Relaxed structures: Ca6Pd5Ag

One point defect at a time was put into Ca6Pd5Ag: Ca vacancy (next to 2 Ag, 6 Ca and 6 Pd); Pd vacancy (site 3 of 3); Ca-on-Pd antisite (site 3 of 3). The perfect cell has 36 atoms. Its lattice was held, and the atoms relaxed.

Ca6Pd5Ag (Cmmm), relaxed in PBEsol:
{"group": "Cmmm", "cell": {"a": 4.951, "b": 14.856, "c": 6.971}, "sites": [["Ag", "2c", 0, 0.5, 0.5], ["Ca", "4k", 0, 0, 0.2419], ["Ca", "8n", 0, 0.3297, 0.2463], ["Pd", "2b", 0, 0.5, 0], ["Pd", "4i", 0, 0.1653, 0], ["Pd", "4j", 0, 0.1634, 0.5]]}

A neutral Ca vacancy (next to 2 Ag, 6 Ca and 6 Pd) in Ca6Pd5Ag (Cmmm), 36-atom cell, relaxed in r2SCAN:
35
Lattice="5.0043 0 -7.0426 -2.5022 -7.5069 -7.0426 -2.5022 7.5069 -7.0426" pbc="T T T"
Ag 0.182 0 -19.417
Ag -2.129 0 -17.766
Pd -0.049 -2.392 -17.671
Pd -0.049 2.392 -17.671
Ca 0.214 0 -15.886
Pd -2.308 0 -14.077
Pd 0.006 -2.409 -14.033
Pd 0.006 2.409 -14.033
Pd 2.529 -5.102 -13.931
Pd 2.529 5.102 -13.931
Ca 0.013 -4.914 -12.328
Ca 2.568 -2.57 -12.292
Ca 0.109 0 -12.315
Ca 2.568 2.57 -12.292
Ca 0.013 4.914 -12.328
Ca -2.534 -2.368 -12.246
Ca -2.534 2.368 -12.246
Pd -2.473 -5.012 -10.536
Pd 0.066 -2.499 -10.497
Ag 2.647 0 -10.476
Pd 0.066 2.499 -10.497
Pd -2.473 5.012 -10.536
Ca 0.059 -4.999 -8.738
Ca -2.439 -2.604 -8.698
Ca 2.554 -2.568 -8.717
Ca 0.061 0 -8.676
Ca -2.439 2.604 -8.698
Ca 2.554 2.568 -8.717
Ca 0.059 4.999 -8.738
Pd 0.027 -2.554 -6.959
Pd 0.027 2.554 -6.959
Pd -2.407 0 -6.945
Pd 2.707 0 -6.9
Ca 0.125 0 -5.26
Ca 0.144 0 -1.563

A neutral Ca vacancy (next to 2 Ag, 6 Ca and 6 Pd) in Ca6Pd5Ag (Cmmm), 36-atom cell, relaxed in PBEsol:
35
Lattice="4.9505 0 -6.9707 -2.4753 -7.428 -6.9707 -2.4753 7.428 -6.9707" pbc="T T T"
Ag 0.186 0 -19.217
Ag -2.105 0 -17.585
Ca 0.219 0 -15.735
Pd 0.004 -2.375 -13.895
Pd -2.284 0 -13.938
Pd 0.004 2.375 -13.895
Pd 2.508 -5.051 -13.788
Pd 2.508 5.051 -13.788
Ca 0.012 -4.865 -12.203
Ca 2.535 -2.54 -12.166
Ca 0.1 0 -12.176
Ca 2.535 2.54 -12.166
Ca 0.012 4.865 -12.203
Ca -2.503 -2.338 -12.116
Ca -2.503 2.338 -12.116
Pd 2.422 -5.053 -10.525
Pd 2.422 5.053 -10.525
Pd -2.45 -4.949 -10.431
Pd 0.076 -2.486 -10.38
Ag 2.614 0 -10.371
Pd 0.076 2.486 -10.38
Pd -2.45 4.949 -10.431
Ca 0.055 -4.953 -8.653
Ca 0.055 4.953 -8.653
Ca -2.415 -2.569 -8.612
Ca 2.529 -2.54 -8.625
Ca 0.062 0 -8.583
Ca 2.529 2.54 -8.625
Ca -2.415 2.569 -8.612
Pd 0.02 -2.531 -6.892
Pd -2.386 0 -6.858
Pd 0.02 2.531 -6.892
Pd 2.691 0 -6.826
Ca 0.124 0 -5.205
Ca 0.144 0 -1.56

A neutral Pd vacancy (site 3 of 3) in Ca6Pd5Ag (Cmmm), 36-atom cell, relaxed in r2SCAN:
35
Lattice="5.0043 0 -7.0426 -2.5022 -7.5069 -7.0426 -2.5022 7.5069 -7.0426" pbc="T T T"
Ca 0.007 -0.002 -19.428
Pd -0.024 -2.429 -17.608
Ag -2.462 -0.031 -17.601
Pd -0.012 2.446 -17.599
Ca 0.01 -0.002 -15.779
Pd 2.503 -5.027 -14.058
Pd 0 -2.489 -14.085
Pd -2.505 0.005 -14.096
Pd 0 2.482 -14.085
Ca 0.022 -4.948 -12.365
Ca -2.502 -2.539 -12.374
Ca -0.01 -0.002 -12.391
Ca 2.479 2.561 -12.372
Ca -0.006 4.951 -12.357
Ca 2.508 -2.559 -12.349
Ca -2.501 2.56 -12.343
Pd 0.024 -2.429 -10.562
Ag -2.502 -0.007 -10.564
Ag 2.462 -0.031 -10.57
Pd 0.012 2.446 -10.571
Ca 0.023 -4.946 -8.756
Ca 2.508 -2.556 -8.771
Ca -2.503 -2.539 -8.754
Ca -2.504 2.56 -8.785
Ca 2.481 2.559 -8.763
Ca -0.006 4.948 -8.779
Ca -0.007 -0.002 -8.743
Pd -0.001 2.48 -7.07
Pd 0 -2.484 -7.044
Pd -2.499 0.005 -7.032
Pd 2.502 0.009 -7.043
Pd -2.502 5.023 -7.041
Ca 0.003 -0.018 -5.356
Pd 0 -2.433 -3.521
Ca -0.003 -0.018 -1.687

A neutral Pd vacancy (site 3 of 3) in Ca6Pd5Ag (Cmmm), 36-atom cell, relaxed in PBEsol:
35
Lattice="4.9505 0 -6.9707 -2.4753 -7.428 -6.9707 -2.4753 7.428 -6.9707" pbc="T T T"
Ca 0.008 -0.001 -19.228
Pd -0.029 -2.4 -17.429
Ag -2.428 -0.038 -17.42
Pd -0.016 2.425 -17.418
Ca 0.012 -0.001 -15.618
Pd -2.481 0.004 -13.955
Pd 2.472 -4.974 -13.906
Pd 0 -2.468 -13.941
Pd 0 2.457 -13.941
Ca -0.012 -0.001 -12.265
Ca 0.017 -4.898 -12.233
Ca -2.475 -2.512 -12.245
Ca 2.481 -2.531 -12.222
Ca -2.474 2.531 -12.215
Ca 2.455 2.532 -12.245
Ca -0.006 4.901 -12.231
Pd 0.029 -2.4 -10.454
Ag -2.475 -0.01 -10.456
Ag 2.428 -0.038 -10.463
Pd 0.016 2.425 -10.465
Ca 0.02 -4.896 -8.668
Ca -2.476 -2.512 -8.667
Ca 2.482 -2.527 -8.681
Ca -0.008 -0.001 -8.655
Ca -2.477 2.531 -8.697
Ca 2.458 2.53 -8.679
Ca -0.006 4.897 -8.69
Pd -0.003 -2.456 -6.973
Pd -2.47 0.004 -6.958
Pd 2.475 0.014 -6.971
Pd 0.003 2.454 -7.007
Pd -2.472 4.972 -6.969
Ca 0.003 -0.015 -5.297
Pd 0 -2.408 -3.485
Ca -0.003 -0.015 -1.674

A neutral Ca-on-Pd antisite (site 3 of 3) in Ca6Pd5Ag (Cmmm), 36-atom cell, relaxed in r2SCAN:
36
Lattice="5.0043 0 -7.0426 -2.5022 -7.5069 -7.0426 -2.5022 7.5069 -7.0426" pbc="T T T"
Ca -0.014 -0.024 -19.396
Pd 0.148 -2.602 -17.593
Pd 0.105 2.436 -17.589
Ca -0.008 -0.033 -15.809
Pd 0 -2.459 -14.085
Pd -2.482 0.092 -14.124
Pd 0 2.466 -14.085
Pd 2.482 0.092 -14.046
Pd 2.467 4.956 -14.049
Ca 0.226 -4.961 -12.472
Ca -2.5 -2.34 -12.503
Ca 0.008 -0.033 -12.361
Ca -2.525 2.559 -12.367
Ca 2.299 2.557 -12.397
Ca 2.5 -2.541 -12.305
Ca -0.008 4.969 -12.331
Ca -2.502 -4.925 -10.564
Pd -0.148 -2.602 -10.577
Ag -2.502 0.096 -10.564
Ag 2.607 0.103 -10.558
Pd -0.105 2.436 -10.581
Pd -2.502 4.967 -10.564
Ca 2.51 -2.538 -8.797
Ca 0.014 -0.024 -8.775
Ca -2.48 2.559 -8.761
Ca 0.003 4.966 -8.823
Ca 0.203 -4.95 -8.731
Ca 2.277 2.546 -8.656
Ca -2.504 -2.34 -8.625
Pd -2.419 -5.026 -7.292
Pd 0.036 -2.551 -7.079
Pd 2.502 -0.055 -7.043
Pd -0.083 2.481 -6.793
Ca 0.004 -0.19 -5.441
Ag 2.397 0.103 -3.527
Ca -0.004 -0.19 -1.601

A neutral Ca-on-Pd antisite (site 3 of 3) in Ca6Pd5Ag (Cmmm), 36-atom cell, relaxed in PBEsol:
36
Lattice="4.9505 0 -6.9707 -2.4753 -7.428 -6.9707 -2.4753 7.428 -6.9707" pbc="T T T"
Ca -0.012 -0.018 -19.2
Pd 0.139 -2.567 -17.413
Pd 0.102 2.415 -17.406
Ca -0.006 -0.03 -15.65
Pd -2.455 0.089 -13.986
Pd 0 -2.435 -13.941
Pd 2.455 0.089 -13.897
Pd 0 2.442 -13.941
Pd 2.439 4.906 -13.903
Ca -2.475 -2.316 -12.37
Ca 0.219 -4.912 -12.343
Ca 2.278 2.529 -12.265
Ca 2.473 -2.516 -12.185
Ca 0.006 -0.03 -12.233
Ca -2.497 2.53 -12.244
Ca -0.005 4.916 -12.202
Ca -2.475 -4.877 -10.456
Pd -0.139 -2.567 -10.47
Ag -2.475 0.094 -10.456
Ag 2.571 0.093 -10.451
Pd -0.102 2.415 -10.477
Pd -2.475 4.912 -10.456
Ca 2.481 -2.512 -8.71
Ca 0.012 -0.018 -8.683
Ca -2.453 2.53 -8.668
Ca 0.003 4.912 -8.727
Ca 0.197 -4.899 -8.647
Ca 2.256 2.516 -8.569
Ca -2.476 -2.316 -8.543
Pd -2.394 -4.972 -7.209
Pd 0.036 -2.522 -7.009
Pd 2.475 -0.055 -6.971
Pd -0.081 2.456 -6.733
Ca 0.004 -0.186 -5.381
Ag 2.38 0.093 -3.49
Ca -0.004 -0.186 -1.59
